Relaxed structures: Ga2PBi

Films of Ga2PBi with (110) faces were cut to different thicknesses. Each has the bulk's composition, and bare surfaces. The in-plane lattice was held at the bulk's, and all atoms relaxed.

The (110) surface of Ga2PBi (I-42d), 4.2 Å film, relaxed in r2SCAN:
8
Lattice="7.1572 -0.0068 0 -2.2826 6.7834 0 0 0 15.4874" pbc="T T F"
Bi -0.968 3.27 6.139
P 1.491 6.638 6.753
Ga 5.773 0.883 7.428
Ga 1.093 4.46 7.48
Ga 4.672 4.456 8.007
Ga 2.195 0.887 8.059
P -2.087 6.641 8.734
Bi 2.61 3.267 9.349

The (110) surface of Ga2PBi (I-42d), 4.2 Å film, relaxed in PBEsol:
8
Lattice="7.1314 0.0004 0 -2.2676 6.7613 0 0 0 15.4874" pbc="T T F"
Bi -0.953 3.256 6.138
P 1.494 6.617 6.733
Ga 5.749 0.89 7.439
Ga 1.087 4.451 7.496
Ga 2.184 0.89 8.048
Ga 4.653 4.451 7.991
P -2.072 6.617 8.754
Bi 2.613 3.256 9.35

The (110) surface of Ga2PBi (I-42d), 6.2 Å film, relaxed in r2SCAN:
12
Lattice="7.1572 -0.0068 0 -2.2826 6.7834 0 0 0 17.5697" pbc="T T F"
Bi 5.899 3.406 6.263
P 3.629 0.007 6.666
Ga 1.098 4.508 6.98
Ga 5.782 0.821 7.195
Ga 2.524 0.535 8.72
Bi 2.624 3.254 8.785
Ga 5.17 4.214 8.85
P -2.106 6.656 8.785
Ga 5.935 1.034 10.375
Ga 0.949 4.302 10.589
P 6.022 3.333 10.903
Bi 3.522 0.101 11.307

The (110) surface of Ga2PBi (I-42d), 6.2 Å film, relaxed in PBEsol:
12
Lattice="7.1314 0.0004 0 -2.2676 6.7613 0 0 0 17.5697" pbc="T T F"
Bi 5.846 3.395 6.318
P 1.331 6.757 6.61
Ga 1.087 4.48 7.019
Ga 5.717 0.816 7.24
Ga 2.528 0.478 8.674
Bi 2.651 3.223 8.785
P -2.098 6.639 8.785
Ga 5.215 4.213 8.895
Ga 5.909 1.082 10.33
Ga 0.962 4.307 10.55
P -1.119 3.351 10.96
Bi 3.504 0.14 11.252

The (110) surface of Ga2PBi (I-42d), 8.3 Å film, relaxed in r2SCAN:
16
Lattice="7.1572 -0.0068 0 -2.2826 6.7834 0 0 0 19.652" pbc="T T F"
Bi 5.866 3.42 6.367
P 1.365 6.769 6.516
Ga 1.072 4.54 7.069
Ga 5.695 0.843 7.308
Ga 2.405 0.635 8.425
P -2.143 6.705 8.791
Bi 2.554 3.301 8.906
Ga 5.122 4.281 8.883
Bi 1.413 6.693 10.746
Ga 6.263 0.89 10.769
P -1.002 3.313 10.861
Ga 1.263 4.026 11.227
Ga 4.553 4.235 12.344
Ga 2.214 1.149 12.583
P 2.506 3.377 13.136
Bi 7.007 0.028 13.285

The (110) surface of Ga2PBi (I-42d), 8.3 Å film, relaxed in PBEsol:
16
Lattice="7.1314 0.0004 0 -2.2676 6.7613 0 0 0 19.652" pbc="T T F"
Bi 5.833 3.42 6.407
P 1.37 6.736 6.478
Ga 1.068 4.524 7.119
Ga 5.647 0.848 7.337
Ga 2.401 0.632 8.38
P -2.12 6.69 8.782
Ga 5.126 4.29 8.912
Bi 2.563 3.287 8.954
Ga 6.26 0.91 10.74
Bi 1.429 6.668 10.698
P -0.986 3.309 10.87
Ga 1.268 4.013 11.272
Ga 4.514 4.228 12.315
Ga 2.201 1.144 12.533
Bi 6.966 0.039 13.245
P 2.503 3.355 13.174

The (110) surface of Ga2PBi (I-42d), 10.4 Å film, relaxed in r2SCAN:
20
Lattice="7.1572 -0.0068 0 -2.2826 6.7834 0 0 0 21.7343" pbc="T T F"
Bi 5.846 3.444 6.361
P 3.603 0.017 6.563
Ga 1.034 4.567 7.088
Ga 5.682 0.86 7.255
Ga 2.39 0.64 8.503
P -2.165 6.709 8.711
Bi 2.571 3.318 8.881
Ga 5.12 4.295 8.896
Ga 6.171 0.929 10.601
P -1.042 3.32 10.867
Bi 1.339 6.749 10.867
Ga 1.237 4.025 11.133
Ga 4.868 3.945 12.838
Bi -2.173 6.68 12.853
P 2.546 3.301 13.024
Ga 2.591 0.919 13.231
Ga 1.146 4.512 14.479
Ga 5.593 0.949 14.646
P 1.284 6.751 15.171
Bi 5.905 3.527 15.374

The (110) surface of Ga2PBi (I-42d), 10.4 Å film, relaxed in PBEsol:
20
Lattice="7.1314 0.0004 0 -2.2676 6.7613 0 0 0 21.7343" pbc="T T F"
Bi 5.815 3.441 6.388
P 3.584 0.02 6.551
Ga 1.024 4.557 7.129
Ga 5.644 0.866 7.285
Ga 2.39 0.639 8.496
P -2.141 6.686 8.706
Bi 2.58 3.313 8.909
Ga 5.125 4.296 8.912
Ga 6.153 0.935 10.579
P -1.029 3.306 10.867
Bi 1.339 6.732 10.867
Ga 1.234 4.012 11.155
Ga 4.853 3.917 12.822
Bi -2.156 6.642 12.825
P 2.543 3.285 13.028
Ga 2.586 0.911 13.238
Ga 1.138 4.516 14.449
Ga 5.569 0.961 14.605
P 1.285 6.737 15.183
Bi 5.883 3.535 15.346
